Relaxed structures: ZrTiH2

One point defect at a time was put into ZrTiH2: Zr vacancy; Ti interstitial. The perfect cell has 32 atoms. Its lattice was held, and the atoms relaxed.

A neutral Zr vacancy in ZrTiH2 (Pmmm), 32-atom cell, relaxed in PBE (VASP):
{"group": "Fmmm", "cell": {"a": 9.589, "b": 12.268, "c": 12.588}, "sites": [["H", "16n", 0.1227, 0, 0.3669], ["H", "16n", 0.1375, 0, 0.1039], ["H", "32p", 0.1352, 0.2467, 0.1247], ["Ti", "32p", 0.2449, 0.1224, 0.3713], ["Zr", "4b", 0, 0, 0.5], ["Zr", "8c", 0, 0.25, 0.25], ["Zr", "8h", 0, 0.2374, 0], ["Zr", "8i", 0, 0, 0.2272]]}

A neutral Ti interstitial in ZrTiH2 (Pmmm), 32-atom cell, relaxed in PBE (VASP):
{"group": "C2/m", "cell": {"a": 12.268, "b": 9.589, "c": 8.789, "beta": 134.26}, "sites": [["H", "8j", 0.1047, 0.3723, 0.9765], ["H", "8j", 0.1312, 0.1265, 0.948], ["H", "8j", 0.1424, 0.1269, 0.5483], ["H", "8j", 0.1482, 0.3961, 0.5296], ["Ti", "2b", 0, 0.5, 0], ["Ti", "2c", 0, 0, 0.5], ["Ti", "2d", 0, 0.5, 0.5], ["Ti", "4i", 0.0186, 0, 0.1451], ["Ti", "4i", 0.2357, 0.5, 0.4484], ["Ti", "4i", 0.2364, 0.5, 0.0144], ["Zr", "8j", 0.0119, 0.2598, 0.2961], ["Zr", "8j", 0.2186, 0.2311, 0.2102]]}
